Orthorhombic Hf3Rh from first principles

Hf3Rh was built from Ti3Rh (Cmcm) by replacing Ti by Hf.

We optimised the atoms and lattice with plane-wave r2SCAN in our DFT code, keeping the symmetry. For comparison we relaxed it with the hybrid HSE06 (our DFT code), PBEsol (our DFT code) and the machine-learned potential PET-OMat-S.

Computing times, on virtual CPUs of a shared AMD EPYC server
Method | k-points | One run
r2SCAN (our DFT code) | 8×8×9 | 2.5 min on 1 CPU
PBEsol (our DFT code) | 8×8×9 | 1.9 min on 1 CPU
mBEEF (VASP) | 8×8×9 | not given
r2SCAN+SOC (our DFT code) | 8×8×9 | 1.7 min on 4 CPUs
HSE06 (our DFT code) | 7×7×7 | 51 s on 12 CPUs
PET-OMat-S | n/a | under 1 s on 1 CPU
One run is the wall time to compute the 8-atom cell from scratch, at fixed geometry with those k-points, plus any analysis of its bands, orbitals and charges, which differs between methods.

HSE06 tends to make a metal's bands too wide and its moments too large, so a GGA is often nearer to measurement. The density of states is a broadened average over interpolated bands, and can be 20% or more from the value at the Fermi level itself.

The crystal is orthorhombic (Cmcm). Its primitive cell in JSON:
{"lattice_angstrom": [[3.6791, -5.0378, 0.0], [3.6791, 5.0378, 0.0], [0.0, 0.0, 4.2773]], "species": ["Hf", "Hf", "Hf", "Hf", "Hf", "Hf", "Rh", "Rh"], "fractional": [[0.8965, 0.1035, 0.75], [0.1035, 0.8965, 0.25], [0.8231, 0.591, 0.75], [0.1769, 0.409, 0.25], [0.591, 0.8231, 0.25], [0.409, 0.1769, 0.75], [0.3227, 0.6773, 0.75], [0.6773, 0.3227, 0.25]]}

Property | r2SCAN | HSE06 | PBEsol | PET-OMat-S
Formation energy (eV/atom) | −0.371 | −0.417 | −0.349 | −0.368
Volume per atom (Å³) | 19.82 | 20.03 | 19.28 | 19.89
Bulk modulus (GPa) | 135 | 134 | 136 | 124
Density of states at E_F (states/eV per atom) | 0.88 | 0.64 | 0.93 | n/a
Shear modulus (GPa) | 36 | 35 | 34 | 36
Debye temperature from elasticity (K) | 204 | 202 | 198 | 203
Highest phonon at Γ (cm⁻¹) | n/a | 167 | 161 | 162

It has no band gap in r2SCAN. It has none in HSE06 either. Local-orbital LDA in the program SIESTA has no result, as it relaxes the crystal to another structure.

At 0 K, PBEsol finds no imaginary vibration at the zone centre, though PET-OMat-S finds a vibration that is very soft or unstable.